Crystal record: Fe4Co8ZnGe3 (R-3m)

The starting structure is that of Fe4Co8GaSi3 (R-3m), with Si replaced by Ge, and Ga replaced by Zn.

Method
VASP relaxed the atoms and the lattice in PBE, with PBE PAW potentials (Fe_pv, Co, Zn, Ge_d), a 520 eV cutoff, Gaussian smearing of 0.1 eV and 7×7×7 k-points along the computed cell's own vectors. The spins are collinear and spin–orbit coupling is left out, so no moment has an orbital part. An atom's moment is the part within a sphere round it, so the atoms' moments needn't add up to the cell's. In a test, such moments on V to Ni lay typically 0.2 to 0.4 μB from measured ordered moments.

Computing times, on virtual CPUs of a shared server
Method | k-points | Work | Runs | Total CPU time
PBE (VASP) | 7×7×7 | 1 cell of 16 atoms, relaxed | 4 | 4.3 h
A total includes any relaxation, mostly from another method's geometry, and further runs for band edges, spin states, other properties or references, whose cells and meshes can differ.

The PBE formation energy is against the pure elements, each relaxed by the same method, and has no fitted corrections. In a test on known compounds, such values lay typically 0.05 eV per atom from measured enthalpies, and over 0.18 in one case of ten. It doesn't show whether the crystal is stable against other compounds.

Structure
The crystal is trigonal, R-3m (No. 166, hexagonal axes), with a = 4.050 Å, c = 39.656 Å. These and the sites are of the conventional cell, and the computed one has 16 atoms.

Element | Site | Position | Spin moment in PBE (μB)
Fe | 6c | 0, 0, 0.1248 | 2.89
Fe | 6c | 0, 0, 0.3735 | 2.84
Co | 6c | 0, 0, 0.1876 | 1.33
Co | 6c | 0, 0, 0.4376 | 1.29
Co | 6c | 0, 0, 0.3117 | 1.36
Co | 6c | 0, 0, 0.0635 | 1.26
Zn | 3a | 0, 0, 0 | −0.06
Ge | 6c | 0, 0, 0.2504 | −0.02
Ge | 3b | 0, 0, 1/2 | −0.01

Results
Property | Method and value
Net spin moment of the 16-atom cell | PBE gives 21.68 μB
Formation energy | PBE gives −0.163 eV/atom
Volume | PBE gives 11.74 Å³ per atom

In PBE the state given has parallel spins, and no gap or one of under 0.1 eV. Its spins started with sizes of 3 μB on Fe and 2.5 μB on Co. The crystal was first relaxed from a start with parallel spins, and two other patterns of signs were then tried at that geometry. Both ended with much the same moments as the first. An order that wasn't tried may lie lower. The relaxation kept the symmetry of the atoms and their starting spins. Any distortions of under 0.02 Å were then averaged out.